Relaxed structures: TaWC2

A uniaxial stress strained TaWC2 along [1-100]. Positive strain is tensile. The atoms and the rest of the lattice relaxed, so that the only stress is the imposed one.

TaWC2 (P3m1), relaxed in PBE (VASP):
{"group": "P3m1", "cell": {"a": 3.31, "c": 5.702}, "sites": [["C", "1a", 0, 0, 0.5027], ["C", "1c", "2/3", "1/3", 0.0133], ["Ta", "1a", 0, 0, 0.8687], ["W", "1c", "2/3", "1/3", 0.3652]]}

TaWC2 (P3m1), relaxed in r2SCAN (VASP):
{"group": "P3m1", "cell": {"a": 3.295, "c": 5.693}, "sites": [["C", "1a", 0, 0, 0.5033], ["C", "1c", "2/3", "1/3", 0.0134], ["Ta", "1a", 0, 0, 0.8687], ["W", "1c", "2/3", "1/3", 0.3646]]}

TaWC2 (P3m1), -1.2% uniaxial strain along [1-100], relaxed in PBE (VASP):
{"group": "Cm", "cell": {"a": 5.665, "b": 3.315, "c": 5.745, "beta": 90.06}, "sites": [["C", "2a", 0.1685, 0.5, 0.504], ["C", "2a", 0.3319, 0, 0.0146], ["Ta", "2a", 0.1672, 0.5, 0.8675], ["W", "2a", 0.3324, 0, 0.3639]]}

TaWC2 (P3m1), -1.2% uniaxial strain along [1-100], relaxed in r2SCAN (VASP):
{"group": "Cm", "cell": {"a": 5.639, "b": 3.298, "c": 5.74, "beta": 90.05}, "sites": [["C", "2a", 0.1684, 0.5, 0.5047], ["C", "2a", 0.332, 0, 0.0147], ["Ta", "2a", 0.1672, 0.5, 0.8674], ["W", "2a", 0.3324, 0, 0.3631]]}

TaWC2 (P3m1), -2.4% uniaxial strain along [1-100], relaxed in PBE (VASP):
{"group": "Cm", "cell": {"a": 5.596, "b": 3.314, "c": 5.801, "beta": 90.2}, "sites": [["C", "2a", 0.1709, 0.5, 0.5059], ["C", "2a", 0.3302, 0, 0.0161], ["Ta", "2a", 0.1672, 0.5, 0.866], ["W", "2a", 0.3317, 0, 0.3619]]}

TaWC2 (P3m1), -2.4% uniaxial strain along [1-100], relaxed in r2SCAN (VASP):
{"group": "Cm", "cell": {"a": 5.57, "b": 3.3, "c": 5.793, "beta": 90.19}, "sites": [["C", "2a", 0.171, 0.5, 0.5065], ["C", "2a", 0.3302, 0, 0.0162], ["Ta", "2a", 0.1672, 0.5, 0.8661], ["W", "2a", 0.3316, 0, 0.3613]]}

TaWC2 (P3m1), -3.6% uniaxial strain along [1-100], relaxed in PBE (VASP):
{"group": "Cm", "cell": {"a": 5.527, "b": 3.319, "c": 5.847, "beta": 90.59}, "sites": [["C", "2a", 0.175, 0.5, 0.5075], ["C", "2a", 0.3276, 0, 0.0174], ["Ta", "2a", 0.1664, 0.5, 0.8648], ["W", "2a", 0.3311, 0, 0.3603]]}

TaWC2 (P3m1), -3.6% uniaxial strain along [1-100], relaxed in r2SCAN (VASP):
{"group": "Cm", "cell": {"a": 5.502, "b": 3.309, "c": 5.828, "beta": 90.49}, "sites": [["C", "2a", 0.1747, 0.5, 0.5077], ["C", "2a", 0.3276, 0, 0.0171], ["Ta", "2a", 0.1667, 0.5, 0.8651], ["W", "2a", 0.3309, 0, 0.36]]}

TaWC2 (P3m1), -3.6% uniaxial strain along [1-100], other dimensions held, relaxed in PBE (VASP):
{"group": "Cm", "cell": {"a": 5.527, "b": 3.31, "c": 5.7, "beta": 90.0}, "sites": [["C", "2a", 0.1722, 0.5, 0.505], ["C", "2a", 0.3286, 0, 0.0151], ["Ta", "2a", 0.168, 0.5, 0.8665], ["W", "2a", 0.3312, 0, 0.3633]]}

TaWC2 (P3m1), -3.6% uniaxial strain along [1-100], other dimensions held, relaxed in r2SCAN (VASP):
{"group": "Cm", "cell": {"a": 5.502, "b": 3.295, "c": 5.693, "beta": 90.0}, "sites": [["C", "2a", 0.1721, 0.5, 0.5057], ["C", "2a", 0.3288, 0, 0.0152], ["Ta", "2a", 0.1682, 0.5, 0.8666], ["W", "2a", 0.3309, 0, 0.3626]]}
